Monoclinic Nb4CuAgAl6 from first principles

This crystal was built from Ti2AgAl3 (Cmmm; itself made from TiAl2 by substitution) by replacing 50% of the Ag by Cu in an ordered pattern, then replacing Ti by Nb.

Our DFT code relaxed the cell in r2SCAN, with our DFT code's soft PAW datasets, plane waves to 500 eV, Gaussian smearing of 0.1 eV. A copy was also relaxed with PBEsol (our DFT code), the machine-learned potential MACE-MPA-0 and SOGGA (VASP).

Computing times, on virtual CPUs of a shared AMD EPYC server
Method | k-points | One run
r2SCAN (our DFT code) | 6×6×6 | 93 s on 1 CPU
PBEsol (our DFT code) | 6×6×6 | 66 s on 1 CPU
SOGGA (VASP) | 6×6×6 | not given
r2SCAN+rVV10 (our DFT code) | 6×6×6 | 81 s on 1 CPU
MACE-MPA-0 | n/a | under 1 s on 1 CPU
One run is the wall time to compute the 12-atom cell from scratch, at fixed geometry with those k-points, plus any analysis of its bands, orbitals and charges, which differs between methods.

SOGGA is a GGA for solids, which keeps the gradient expansion to second order. The density of states is a broadened average over interpolated bands, and can be 20% or more from the value at the Fermi level itself.

Formation energy (eV/atom): r2SCAN gives −0.298, PBEsol gives −0.266, MACE-MPA-0 gives −0.263, SOGGA gives −0.262
Volume per atom (Å³): r2SCAN gives 15.99, PBEsol gives 15.76, MACE-MPA-0 gives 16.03, SOGGA gives 15.65
Bulk modulus (GPa): PBEsol gives 146, MACE-MPA-0 gives 149
Density of states within 0.4 eV of E_F (states/eV per atom): r2SCAN gives 0.42, PBEsol gives 0.46, SOGGA gives 0.45
Shear modulus (GPa): PBEsol gives 77, MACE-MPA-0 gives 70
Debye temperature from elasticity (K): PBEsol gives 466, MACE-MPA-0 gives 446
Highest phonon at Γ (cm⁻¹): r2SCAN gives 361, PBEsol gives 362, MACE-MPA-0 gives 304

It has no band gap in r2SCAN, and the states at the Fermi level are mainly Nb d.

At 0 K, r2SCAN finds no imaginary vibration at the zone centre.

Monoclinic, C2/m (No. 12), with a = 7.878 Å, b = 7.785 Å, c = 6.558 Å, β = 107.4°
Al 4e (1/4, 1/4, 0), 8j (0.085, 0.252, 0.339)
Nb 4i (0.163, 0, 0.679), 4i (0.323, 0, 0.319)
Cu 2a (0, 0, 0)
Ag 2b (0, 1/2, 0)